Relaxed structures: K4OBrI

In K4OBrI, every K atom was replaced by Rb or Cs. Each began in the structure of K4OBrI, and the atoms and the lattice relaxed within its symmetry.

K4OBrI (I4mm), relaxed in r2SCAN (our DFT code):
{"group": "I4mm", "cell": {"a": 5.208, "c": 17.049}, "sites": [["Br", "2a", 0, 0, 0.496], ["I", "2a", 0, 0, 0.2063], ["K", "2a", 0, 0, 0.0024], ["K", "2a", 0, 0, 0.702], ["K", "4b", 0, 0.5, 0.3574], ["O", "2a", 0, 0, 0.8533]]}

K4OBrI (I4mm), relaxed in r2SCAN+D3(BJ)-ATM (our DFT code):
{"group": "I4mm", "cell": {"a": 5.166, "c": 16.904}, "sites": [["Br", "2a", 0, 0, 0.4967], ["I", "2a", 0, 0, 0.2062], ["K", "2a", 0, 0, 0.0029], ["K", "2a", 0, 0, 0.7009], ["K", "4b", 0, 0.5, 0.3575], ["O", "2a", 0, 0, 0.853]]}

K4OBrI (I4mm), relaxed in SCAN+rVV10 (VASP):
{"group": "I4mm", "cell": {"a": 5.159, "c": 16.856}, "sites": [["Br", "2a", 0, 0, 0.4963], ["I", "2a", 0, 0, 0.2068], ["K", "2a", 0, 0, 0.0035], ["K", "2a", 0, 0, 0.7001], ["K", "4b", 0, 0.5, 0.3577], ["O", "2a", 0, 0, 0.8529]]}

K4OBrI (I4mm), relaxed in optB88-vdW (SIESTA):
{"group": "I4mm", "cell": {"a": 5.176, "c": 16.985}, "sites": [["Br", "2a", 0, 0, 0.4969], ["I", "2a", 0, 0, 0.206], ["K", "2a", 0, 0, 0.0034], ["K", "2a", 0, 0, 0.7005], ["K", "4b", 0, 0.5, 0.3575], ["O", "2a", 0, 0, 0.853]]}

Rb4OBrI (I4mm), relaxed in PBEsol (our DFT code):
{"group": "I4mm", "cell": {"a": 5.456, "c": 17.581}, "sites": [["Br", "2a", 0, 0, 0.493], ["I", "2a", 0, 0, 0.2095], ["O", "2a", 0, 0, 0.8529], ["Rb", "2a", 0, 0, 0.0033], ["Rb", "2a", 0, 0, 0.7012], ["Rb", "4b", 0, 0.5, 0.3574]]}

Rb4OBrI (I4mm), relaxed in r2SCAN+D3(BJ)-ATM (our DFT code):
{"group": "I4mm", "cell": {"a": 5.455, "c": 17.674}, "sites": [["Br", "2a", 0, 0, 0.4947], ["I", "2a", 0, 0, 0.2085], ["O", "2a", 0, 0, 0.8525], ["Rb", "2a", 0, 0, 0.0033], ["Rb", "2a", 0, 0, 0.7002], ["Rb", "4b", 0, 0.5, 0.3577]]}

Rb4OBrI (I4mm), relaxed in SCAN+rVV10 (VASP):
{"group": "I4mm", "cell": {"a": 5.444, "c": 17.625}, "sites": [["Br", "2a", 0, 0, 0.4942], ["I", "2a", 0, 0, 0.209], ["O", "2a", 0, 0, 0.8526], ["Rb", "2a", 0, 0, 0.0037], ["Rb", "2a", 0, 0, 0.6999], ["Rb", "4b", 0, 0.5, 0.3577]]}

Rb4OBrI (I4mm), relaxed in optB88-vdW (SIESTA):
{"group": "I4mm", "cell": {"a": 5.449, "c": 17.704}, "sites": [["Br", "2a", 0, 0, 0.4948], ["I", "2a", 0, 0, 0.2088], ["O", "2a", 0, 0, 0.8524], ["Rb", "2a", 0, 0, 0.0043], ["Rb", "2a", 0, 0, 0.6992], ["Rb", "4b", 0, 0.5, 0.3577]]}

Cs4OBrI (I4mm), relaxed in PBEsol (our DFT code):
{"group": "I4mm", "cell": {"a": 5.762, "c": 18.319}, "sites": [["Br", "2a", 0, 0, 0.4892], ["Cs", "2a", 0, 0, 0.0019], ["Cs", "2a", 0, 0, 0.7025], ["Cs", "4b", 0, 0.5, 0.358], ["I", "2a", 0, 0, 0.2129], ["O", "2a", 0, 0, 0.8522]]}

Cs4OBrI (I4mm), relaxed in r2SCAN+D3(BJ)-ATM (our DFT code):
{"group": "I4mm", "cell": {"a": 5.789, "c": 18.528}, "sites": [["Br", "2a", 0, 0, 0.4917], ["Cs", "2a", 0, 0, 0.0022], ["Cs", "2a", 0, 0, 0.7014], ["Cs", "4b", 0, 0.5, 0.3581], ["I", "2a", 0, 0, 0.2113], ["O", "2a", 0, 0, 0.8519]]}

Cs4OBrI (I4mm), relaxed in SCAN+rVV10 (VASP):
{"group": "I4mm", "cell": {"a": 5.766, "c": 18.473}, "sites": [["Br", "2a", 0, 0, 0.4921], ["Cs", "2a", 0, 0, 0.0028], ["Cs", "2a", 0, 0, 0.7001], ["Cs", "4b", 0, 0.5, 0.3586], ["I", "2a", 0, 0, 0.2116], ["O", "2a", 0, 0, 0.8509]]}

Cs4OBrI (I4mm), relaxed in optB88-vdW (SIESTA):
{"group": "I4mm", "cell": {"a": 5.722, "c": 18.438}, "sites": [["Br", "2a", 0, 0, 0.4927], ["Cs", "2a", 0, 0, 0.004], ["Cs", "2a", 0, 0, 0.6991], ["Cs", "4b", 0, 0.5, 0.3583], ["I", "2a", 0, 0, 0.2112], ["O", "2a", 0, 0, 0.8511]]}

Rb4OBrI (I4mm), held on the lattice of K4OBrI, relaxed in r2SCAN (our DFT code):
{"group": "I4mm", "cell": {"a": 5.208, "c": 17.05}, "sites": [["Br", "2a", 0, 0, 0.4975], ["I", "2a", 0, 0, 0.2078], ["O", "2a", 0, 0, 0.8498], ["Rb", "2a", 0, 0, 0.0055], ["Rb", "2a", 0, 0, 0.6955], ["Rb", "4b", 0, 0.5, 0.3593]]}

Rb4OBrI (I4mm), held on the lattice of K4OBrI, relaxed in PBEsol (our DFT code):
{"group": "I4mm", "cell": {"a": 5.179, "c": 16.882}, "sites": [["Br", "2a", 0, 0, 0.4967], ["I", "2a", 0, 0, 0.2087], ["O", "2a", 0, 0, 0.8499], ["Rb", "2a", 0, 0, 0.006], ["Rb", "2a", 0, 0, 0.6954], ["Rb", "4b", 0, 0.5, 0.359]]}

Rb4OBrI (I4mm), held on the lattice of K4OBrI, relaxed in r2SCAN+D3(BJ)-ATM (our DFT code):
{"group": "I4mm", "cell": {"a": 5.166, "c": 16.904}, "sites": [["Br", "2a", 0, 0, 0.4977], ["I", "2a", 0, 0, 0.208], ["O", "2a", 0, 0, 0.849], ["Rb", "2a", 0, 0, 0.0058], ["Rb", "2a", 0, 0, 0.6946], ["Rb", "4b", 0, 0.5, 0.3599]]}

Rb4OBrI (I4mm), held on the lattice of K4OBrI, relaxed in SCAN+rVV10 (VASP):
{"group": "I4mm", "cell": {"a": 5.158, "c": 16.857}, "sites": [["Br", "2a", 0, 0, 0.4972], ["I", "2a", 0, 0, 0.2084], ["O", "2a", 0, 0, 0.8487], ["Rb", "2a", 0, 0, 0.006], ["Rb", "2a", 0, 0, 0.6942], ["Rb", "4b", 0, 0.5, 0.3602]]}

Rb4OBrI (I4mm), held on the lattice of K4OBrI, relaxed in optB88-vdW (SIESTA):
{"group": "I4mm", "cell": {"a": 5.177, "c": 16.982}, "sites": [["Br", "2a", 0, 0, 0.4974], ["I", "2a", 0, 0, 0.2082], ["O", "2a", 0, 0, 0.8488], ["Rb", "2a", 0, 0, 0.0065], ["Rb", "2a", 0, 0, 0.6943], ["Rb", "4b", 0, 0.5, 0.3598]]}
